Relaxed structures: VNi6Bi

Biaxial strain was applied to VNi6Bi in the (001) plane. Positive strain is tensile. The atoms and the rest of the lattice relaxed, so that the only stress is the imposed one.

VNi6Bi (P4/mmm), relaxed in r2SCAN (our DFT code):
{"group": "P4/mmm", "cell": {"a": 3.659, "c": 7.327}, "sites": [["Bi", "1b", 0, 0, 0.5], ["Ni", "1c", 0.5, 0.5, 0], ["Ni", "1d", 0.5, 0.5, 0.5], ["Ni", "4i", 0, 0.5, 0.2226], ["V", "1a", 0, 0, 0]]}

VNi6Bi (P4/mmm), relaxed in PBEsol (our DFT code):
{"group": "P4/mmm", "cell": {"a": 3.644, "c": 7.304}, "sites": [["Bi", "1b", 0, 0, 0.5], ["Ni", "1c", 0.5, 0.5, 0], ["Ni", "1d", 0.5, 0.5, 0.5], ["Ni", "4i", 0, 0.5, 0.2233], ["V", "1a", 0, 0, 0]]}

VNi6Bi (P4/mmm), relaxed in N12 (VASP):
{"group": "P4/mmm", "cell": {"a": 3.652, "c": 7.307}, "sites": [["Bi", "1b", 0, 0, 0.5], ["Ni", "1c", 0.5, 0.5, 0], ["Ni", "1d", 0.5, 0.5, 0.5], ["Ni", "4i", 0, 0.5, 0.223], ["V", "1a", 0, 0, 0]]}

VNi6Bi (P4/mmm), relaxed in HISS (our DFT code):
{"group": "P4/mmm", "cell": {"a": 3.634, "c": 7.239}, "sites": [["Bi", "1b", 0, 0, 0.5], ["Ni", "1c", 0.5, 0.5, 0], ["Ni", "1d", 0.5, 0.5, 0.5], ["Ni", "4i", 0, 0.5, 0.2227], ["V", "1a", 0, 0, 0]]}

VNi6Bi (P4/mmm), relaxed in HSE06 (our DFT code):
{"group": "P4/mmm", "cell": {"a": 3.648, "c": 7.305}, "sites": [["Bi", "1b", 0, 0, 0.5], ["Ni", "1c", 0.5, 0.5, 0], ["Ni", "1d", 0.5, 0.5, 0.5], ["Ni", "4i", 0, 0.5, 0.2223], ["V", "1a", 0, 0, 0]]}

VNi6Bi (P4/mmm), relaxed in LDA (CP2K):
{"group": "P4/mmm", "cell": {"a": 3.617, "c": 7.222}, "sites": [["Bi", "1b", 0, 0, 0.5], ["Ni", "1c", 0.5, 0.5, 0], ["Ni", "1d", 0.5, 0.5, 0.5], ["Ni", "4i", 0, 0.5, 0.222], ["V", "1a", 0, 0, 0]]}

VNi6Bi (P4/mmm), -1% biaxial strain in the (001) plane, relaxed in r2SCAN (our DFT code):
{"group": "P4/mmm", "cell": {"a": 3.622, "c": 7.417}, "sites": [["Bi", "1b", 0, 0, 0.5], ["Ni", "1c", 0.5, 0.5, 0], ["Ni", "1d", 0.5, 0.5, 0.5], ["Ni", "4i", 0, 0.5, 0.223], ["V", "1a", 0, 0, 0]]}

VNi6Bi (P4/mmm), -1% biaxial strain in the (001) plane, relaxed in PBEsol (our DFT code):
{"group": "P4/mmm", "cell": {"a": 3.608, "c": 7.393}, "sites": [["Bi", "1b", 0, 0, 0.5], ["Ni", "1c", 0.5, 0.5, 0], ["Ni", "1d", 0.5, 0.5, 0.5], ["Ni", "4i", 0, 0.5, 0.2236], ["V", "1a", 0, 0, 0]]}

VNi6Bi (P4/mmm), -1% biaxial strain in the (001) plane, relaxed in N12 (VASP):
{"group": "P4/mmm", "cell": {"a": 3.616, "c": 7.398}, "sites": [["Bi", "1b", 0, 0, 0.5], ["Ni", "1c", 0.5, 0.5, 0], ["Ni", "1d", 0.5, 0.5, 0.5], ["Ni", "4i", 0, 0.5, 0.2233], ["V", "1a", 0, 0, 0]]}

VNi6Bi (P4/mmm), -1% biaxial strain in the (001) plane, relaxed in HISS (our DFT code):
{"group": "P4/mmm", "cell": {"a": 3.598, "c": 7.329}, "sites": [["Bi", "1b", 0, 0, 0.5], ["Ni", "1c", 0.5, 0.5, 0], ["Ni", "1d", 0.5, 0.5, 0.5], ["Ni", "4i", 0, 0.5, 0.2232], ["V", "1a", 0, 0, 0]]}

VNi6Bi (P4/mmm), -1% biaxial strain in the (001) plane, relaxed in HSE06 (our DFT code):
{"group": "P4/mmm", "cell": {"a": 3.612, "c": 7.395}, "sites": [["Bi", "1b", 0, 0, 0.5], ["Ni", "1c", 0.5, 0.5, 0], ["Ni", "1d", 0.5, 0.5, 0.5], ["Ni", "4i", 0, 0.5, 0.2227], ["V", "1a", 0, 0, 0]]}

VNi6Bi (P4/mmm), -1% biaxial strain in the (001) plane, relaxed in LDA (CP2K):
{"group": "P4/mmm", "cell": {"a": 3.581, "c": 7.312}, "sites": [["Bi", "1b", 0, 0, 0.5], ["Ni", "1c", 0.5, 0.5, 0], ["Ni", "1d", 0.5, 0.5, 0.5], ["Ni", "4i", 0, 0.5, 0.2224], ["V", "1a", 0, 0, 0]]}

VNi6Bi (P4/mmm), -2% biaxial strain in the (001) plane, relaxed in r2SCAN (our DFT code):
{"group": "P4/mmm", "cell": {"a": 3.586, "c": 7.505}, "sites": [["Bi", "1b", 0, 0, 0.5], ["Ni", "1c", 0.5, 0.5, 0], ["Ni", "1d", 0.5, 0.5, 0.5], ["Ni", "4i", 0, 0.5, 0.2233], ["V", "1a", 0, 0, 0]]}

VNi6Bi (P4/mmm), -2% biaxial strain in the (001) plane, relaxed in PBEsol (our DFT code):
{"group": "P4/mmm", "cell": {"a": 3.572, "c": 7.479}, "sites": [["Bi", "1b", 0, 0, 0.5], ["Ni", "1c", 0.5, 0.5, 0], ["Ni", "1d", 0.5, 0.5, 0.5], ["Ni", "4i", 0, 0.5, 0.224], ["V", "1a", 0, 0, 0]]}

VNi6Bi (P4/mmm), -2% biaxial strain in the (001) plane, relaxed in N12 (VASP):
{"group": "P4/mmm", "cell": {"a": 3.579, "c": 7.481}, "sites": [["Bi", "1b", 0, 0, 0.5], ["Ni", "1c", 0.5, 0.5, 0], ["Ni", "1d", 0.5, 0.5, 0.5], ["Ni", "4i", 0, 0.5, 0.2237], ["V", "1a", 0, 0, 0]]}

VNi6Bi (P4/mmm), -2% biaxial strain in the (001) plane, relaxed in HISS (our DFT code):
{"group": "P4/mmm", "cell": {"a": 3.562, "c": 7.416}, "sites": [["Bi", "1b", 0, 0, 0.5], ["Ni", "1c", 0.5, 0.5, 0], ["Ni", "1d", 0.5, 0.5, 0.5], ["Ni", "4i", 0, 0.5, 0.2235], ["V", "1a", 0, 0, 0]]}

VNi6Bi (P4/mmm), -2% biaxial strain in the (001) plane, relaxed in HSE06 (our DFT code):
{"group": "P4/mmm", "cell": {"a": 3.576, "c": 7.483}, "sites": [["Bi", "1b", 0, 0, 0.5], ["Ni", "1c", 0.5, 0.5, 0], ["Ni", "1d", 0.5, 0.5, 0.5], ["Ni", "4i", 0, 0.5, 0.2231], ["V", "1a", 0, 0, 0]]}

VNi6Bi (P4/mmm), -2% biaxial strain in the (001) plane, relaxed in LDA (CP2K):
{"group": "P4/mmm", "cell": {"a": 3.545, "c": 7.4}, "sites": [["Bi", "1b", 0, 0, 0.5], ["Ni", "1c", 0.5, 0.5, 0], ["Ni", "1d", 0.5, 0.5, 0.5], ["Ni", "4i", 0, 0.5, 0.2227], ["V", "1a", 0, 0, 0]]}

VNi6Bi (P4/mmm), -3% biaxial strain in the (001) plane, relaxed in r2SCAN (our DFT code):
{"group": "P4/mmm", "cell": {"a": 3.549, "c": 7.59}, "sites": [["Bi", "1b", 0, 0, 0.5], ["Ni", "1c", 0.5, 0.5, 0], ["Ni", "1d", 0.5, 0.5, 0.5], ["Ni", "4i", 0, 0.5, 0.2236], ["V", "1a", 0, 0, 0]]}

VNi6Bi (P4/mmm), -3% biaxial strain in the (001) plane, relaxed in PBEsol (our DFT code):
{"group": "P4/mmm", "cell": {"a": 3.535, "c": 7.563}, "sites": [["Bi", "1b", 0, 0, 0.5], ["Ni", "1c", 0.5, 0.5, 0], ["Ni", "1d", 0.5, 0.5, 0.5], ["Ni", "4i", 0, 0.5, 0.2242], ["V", "1a", 0, 0, 0]]}

VNi6Bi (P4/mmm), -3% biaxial strain in the (001) plane, relaxed in N12 (VASP):
{"group": "P4/mmm", "cell": {"a": 3.543, "c": 7.566}, "sites": [["Bi", "1b", 0, 0, 0.5], ["Ni", "1c", 0.5, 0.5, 0], ["Ni", "1d", 0.5, 0.5, 0.5], ["Ni", "4i", 0, 0.5, 0.2239], ["V", "1a", 0, 0, 0]]}

VNi6Bi (P4/mmm), -3% biaxial strain in the (001) plane, relaxed in HISS (our DFT code):
{"group": "P4/mmm", "cell": {"a": 3.525, "c": 7.503}, "sites": [["Bi", "1b", 0, 0, 0.5], ["Ni", "1c", 0.5, 0.5, 0], ["Ni", "1d", 0.5, 0.5, 0.5], ["Ni", "4i", 0, 0.5, 0.224], ["V", "1a", 0, 0, 0]]}

VNi6Bi (P4/mmm), -3% biaxial strain in the (001) plane, relaxed in HSE06 (our DFT code):
{"group": "P4/mmm", "cell": {"a": 3.539, "c": 7.568}, "sites": [["Bi", "1b", 0, 0, 0.5], ["Ni", "1c", 0.5, 0.5, 0], ["Ni", "1d", 0.5, 0.5, 0.5], ["Ni", "4i", 0, 0.5, 0.2235], ["V", "1a", 0, 0, 0]]}

VNi6Bi (P4/mmm), -3% biaxial strain in the (001) plane, relaxed in LDA (CP2K):
{"group": "P4/mmm", "cell": {"a": 3.509, "c": 7.488}, "sites": [["Bi", "1b", 0, 0, 0.5], ["Ni", "1c", 0.5, 0.5, 0], ["Ni", "1d", 0.5, 0.5, 0.5], ["Ni", "4i", 0, 0.5, 0.223], ["V", "1a", 0, 0, 0]]}

VNi6Bi (P4/mmm), -3% biaxial strain in the (001) plane, other dimensions held, relaxed in r2SCAN (our DFT code):
{"group": "P4/mmm", "cell": {"a": 3.549, "c": 7.327}, "sites": [["Bi", "1b", 0, 0, 0.5], ["Ni", "1c", 0.5, 0.5, 0], ["Ni", "1d", 0.5, 0.5, 0.5], ["Ni", "4i", 0, 0.5, 0.2255], ["V", "1a", 0, 0, 0]]}

VNi6Bi (P4/mmm), -3% biaxial strain in the (001) plane, other dimensions held, relaxed in PBEsol (our DFT code):
{"group": "P4/mmm", "cell": {"a": 3.535, "c": 7.304}, "sites": [["Bi", "1b", 0, 0, 0.5], ["Ni", "1c", 0.5, 0.5, 0], ["Ni", "1d", 0.5, 0.5, 0.5], ["Ni", "4i", 0, 0.5, 0.2261], ["V", "1a", 0, 0, 0]]}

VNi6Bi (P4/mmm), -3% biaxial strain in the (001) plane, other dimensions held, relaxed in N12 (VASP):
{"group": "P4/mmm", "cell": {"a": 3.543, "c": 7.307}, "sites": [["Bi", "1b", 0, 0, 0.5], ["Ni", "1c", 0.5, 0.5, 0], ["Ni", "1d", 0.5, 0.5, 0.5], ["Ni", "4i", 0, 0.5, 0.2257], ["V", "1a", 0, 0, 0]]}

VNi6Bi (P4/mmm), -3% biaxial strain in the (001) plane, other dimensions held, relaxed in HISS (our DFT code):
{"group": "P4/mmm", "cell": {"a": 3.525, "c": 7.239}, "sites": [["Bi", "1b", 0, 0, 0.5], ["Ni", "1c", 0.5, 0.5, 0], ["Ni", "1d", 0.5, 0.5, 0.5], ["Ni", "4i", 0, 0.5, 0.2256], ["V", "1a", 0, 0, 0]]}

VNi6Bi (P4/mmm), -3% biaxial strain in the (001) plane, other dimensions held, relaxed in HSE06 (our DFT code):
{"group": "P4/mmm", "cell": {"a": 3.539, "c": 7.305}, "sites": [["Bi", "1b", 0, 0, 0.5], ["Ni", "1c", 0.5, 0.5, 0], ["Ni", "1d", 0.5, 0.5, 0.5], ["Ni", "4i", 0, 0.5, 0.2252], ["V", "1a", 0, 0, 0]]}

VNi6Bi (P4/mmm), -3% biaxial strain in the (001) plane, other dimensions held, relaxed in LDA (CP2K):
{"group": "P4/mmm", "cell": {"a": 3.509, "c": 7.221}, "sites": [["Bi", "1b", 0, 0, 0.5], ["Ni", "1c", 0.5, 0.5, 0], ["Ni", "1d", 0.5, 0.5, 0.5], ["Ni", "4i", 0, 0.5, 0.2247], ["V", "1a", 0, 0, 0]]}
